Orthorhombic Mn3VCr3Ru from first principles

This crystal was built from V4Cr3Ru (Pmmm) by replacing 75% of the V by Mn in an ordered pattern.

How was it computed?
Structure relaxed by PBEsol in our DFT code. Relaxed separately: the machine-learned potential SevenNet-l3i5.

Computing times, on virtual CPUs of a shared AMD EPYC server
Method | k-points | One run
PBEsol (our DFT code) | 12×8×4 | 93 s on 1 CPU
r2SCAN (our DFT code) | 12×8×4 | 2 min on 1 CPU
OFR2 (VASP) | 12×8×4 | not given
SevenNet-l3i5 | n/a | under 1 s on 1 CPU
PBEsol+DMFT (w2dynamics) | 12×8×4 | not given
One run is the wall time to compute the 8-atom cell from scratch, at fixed geometry with those k-points, plus any analysis of its bands, orbitals and charges, which differs between methods. DMFT's k-points and times are for primitive cells, which can have fewer atoms, and one run covers its bands and all the iterations of its loop.

The formation energy's elemental references include antiferromagnetic fcc Mn. Bulk Mn3VCr3Ru was computed with parallel spins. At its relaxed geometry under PBEsol, one antiparallel start ends within 15 meV per magnetic atom, so the true order is left open.

Where are the atoms?
The crystal is orthorhombic (Pmmm). Its primitive cell in extended XYZ format, in Å:
8
Lattice="2.8656 0 0 0 4.0493 0 0 0 8.079" pbc="T T T"
V 0 0 0
Mn 0 0 4.04
Mn 0 2.025 1.932
Mn 0 2.025 6.147
Cr 1.433 2.025 0
Cr 1.433 0 2.053
Cr 1.433 0 6.026
Ru 1.433 2.025 4.04

What does the calculation predict?
Property | Method and value
Formation energy (eV/atom) | SevenNet-l3i5 gives −0.035
Volume per atom (Å³) | SevenNet-l3i5 gives 12.08
Bulk modulus (GPa) | SevenNet-l3i5 gives 179

The hybrid HSE06 in our DFT code has no result, as its electronic state failed the program's own checks. Dynamical mean-field theory (PBEsol+DMFT in w2dynamics; U = 4.5 eV and J = 0.7 eV on Cr d; U = 6 eV and J = 0.76 eV on Mn d; U = 4.7 eV and J = 0.62 eV on Ru d; U = 4.9 eV and J = 0.64 eV on V d) describes the paramagnet at 600 K. Such results depend on U and J. The paramagnet is a bad metal, in which d electrons of Mn scatter too strongly to form quasiparticles, so it has no mass enhancement. It has unscreened d moments of up to 1.9 μB.

What is known of its stability?
At 0 K, PBEsol finds it unstable, with imaginary vibration at the zone centre (down to 37i cm⁻¹). In PBEsol it is unstable against its elements.